Relaxed structures: RhPt2Sn4

Films of RhPt2Sn4 with (10-11) faces were cut to different thicknesses. Each has the bulk's composition, and bare surfaces. Indices refer to the conventional cell of the ordered crystal (R-3m). The in-plane lattice was held at the bulk's, and all atoms relaxed.

RhPt2Sn4 (R-3m), relaxed in PBEsol:
{"group": "R-3m", "cell": {"a": 4.215, "c": 28.144}, "sites": [["Pt", "6c", 0, 0, 0.0969], ["Rh", "3a", 0, 0, 0], ["Sn", "6c", 0, 0, 0.1999], ["Sn", "6c", 0, 0, 0.377]]}

The (10-11) surface of RhPt2Sn4 (R-3m), 3.6 Å film, relaxed in r2SCAN:
7
Lattice="9.7504 0.0053 0 -0.9199 4.129 0 0 0 15.7299" pbc="T T F"
Sn 3.565 0.794 6.897
Sn 7.004 3.727 7.225
Pt 6.036 1.345 7.713
Rh 8.829 1.967 7.865
Pt 1.872 2.584 8.017
Sn 0.904 0.201 8.505
Sn 4.343 3.135 8.833

The (10-11) surface of RhPt2Sn4 (R-3m), 3.6 Å film, relaxed in PBEsol:
7
Lattice="9.6919 0 0 -0.9166 4.1143 0 0 0 15.7299" pbc="T T F"
Sn 3.539 0.788 6.908
Sn 6.968 3.712 7.207
Pt 6.008 1.338 7.711
Rh 8.775 1.955 7.865
Pt 1.851 2.572 8.019
Sn 0.891 0.199 8.523
Sn 4.32 3.122 8.822

The (10-11) surface of RhPt2Sn4 (R-3m), 7.2 Å film, relaxed in r2SCAN:
14
Lattice="9.7504 0.0053 0 -0.9199 4.129 0 0 0 19.35" pbc="T T F"
Sn 3.277 0.73 6.878
Sn 7.176 3.766 7.018
Pt 6.055 1.349 7.544
Rh 8.794 1.959 8.038
Pt 1.739 2.554 8.315
Sn 4.362 3.139 8.483
Sn 0.731 0.163 9.225
Sn 7.176 1.599 10.125
Sn 2.625 2.752 10.867
Pt 5.248 3.336 11.035
Rh 7.943 3.937 11.312
Pt 1.852 0.413 11.806
Sn -0.188 2.125 12.332
Sn 4.63 1.031 12.472

The (10-11) surface of RhPt2Sn4 (R-3m), 7.2 Å film, relaxed in PBEsol:
14
Lattice="9.6919 0 0 -0.9166 4.1143 0 0 0 19.35" pbc="T T F"
Sn 3.282 0.731 6.89
Sn 7.157 3.754 7.047
Pt 6.034 1.344 7.541
Rh 8.753 1.95 8.07
Pt 1.736 2.546 8.297
Sn 4.353 3.129 8.499
Sn 0.751 0.167 9.225
Sn 7.108 1.584 10.125
Sn 2.589 2.736 10.851
Pt 5.207 3.319 11.053
Rh 7.881 3.915 11.28
Pt 1.824 0.406 11.809
Sn -0.215 2.111 12.303
Sn 4.577 1.02 12.46

The (10-11) surface of RhPt2Sn4 (R-3m), 10.9 Å film, relaxed in r2SCAN:
21
Lattice="9.7504 0.0053 0 -0.9199 4.129 0 0 0 22.9701" pbc="T T F"
Sn 3.341 0.744 6.827
Sn 7.194 3.77 7.006
Pt 6.079 1.354 7.573
Rh 8.803 1.961 8.051
Pt 1.731 2.553 8.196
Sn 4.379 3.143 8.507
Sn 0.714 0.159 9.259
Sn 7.268 1.619 10.162
Sn 2.43 2.708 10.754
Pt 5.217 3.329 11.09
Rh 7.908 3.929 11.485
Pt 1.769 0.394 11.881
Sn 4.556 1.015 12.216
Sn -0.282 2.104 12.808
Sn 6.272 3.564 13.711
Sn 2.607 0.581 14.463
Pt 5.255 1.171 14.774
Rh 7.933 1.767 14.919
Pt 0.907 2.369 15.397
Sn 8.623 4.088 15.964
Sn 3.645 2.979 16.143

The (10-11) surface of RhPt2Sn4 (R-3m), 10.9 Å film, relaxed in PBEsol:
21
Lattice="9.6919 0 0 -0.9166 4.1143 0 0 0 22.9701" pbc="T T F"
Sn 3.318 0.739 6.857
Sn 7.153 3.753 7.029
Pt 6.048 1.347 7.583
Rh 8.76 1.952 8.054
Pt 1.712 2.541 8.197
Sn 4.353 3.129 8.528
Sn 0.707 0.157 9.27
Sn 7.227 1.61 10.162
Sn 2.409 2.696 10.755
Pt 5.195 3.317 11.09
Rh 7.859 3.91 11.485
Pt 1.747 0.389 11.88
Sn 4.533 1.01 12.215
Sn -0.285 2.096 12.808
Sn 6.236 3.548 13.7
Sn 2.589 0.577 14.442
Pt 5.23 1.165 14.773
Rh 7.874 1.754 14.917
Pt 0.894 2.358 15.387
Sn 8.564 4.067 15.941
Sn 3.624 2.967 16.113
